Orthorhombic In3P2Sb from first principles

This crystal was modelled from In3As2Sb (I-4m2; itself made from InAs by substitution) by replacing As by P, then rearranging the P and Sb atoms into a pattern of space group C222.

We optimised the atoms and lattice with plane-wave PBEsol in VASP, keeping the symmetry. For comparison we relaxed it with the machine-learned potential PET-OMAD-S.

Computing times, on virtual CPUs of a shared server
Method | k-points | One run
PBEsol (VASP) | 4×4×4 | 2.5 min on 2 CPUs
PET-OMAD-S | n/a | under 1 s on 1 CPU
One run is the wall time to compute the 12-atom cell from scratch, at fixed geometry with those k-points, plus any analysis of its bands, orbitals and charges, which differs between methods.

The formation energy's elemental references include orthorhombic P.

Orthorhombic, C222 (No. 21), with a = 6.086 Å, b = 18.240 Å, c = 6.106 Å
P 2d (0, 0, 1/2), 2b (0, 1/2, 0), 4g (0, 0.1618, 0)
Sb 4h (0, 0.3332, 1/2)
In 8l (0.238, 0.0780, 0.757), 4k (1/4, 1/4, 0.213)

At 0 K, PET-OMAD-S finds no imaginary vibration in a supercell of 48 atoms. In PBEsol another ordering, of space group C2221, lies 10 meV/atom lower.

Method | Formation energy (eV/atom) | Volume per atom (Å³) | Bulk modulus (GPa)
PBEsol | −0.121 | 28.24 | n/a
PET-OMAD-S | −0.125 | 28.18 | 55

It has no band gap in PBEsol.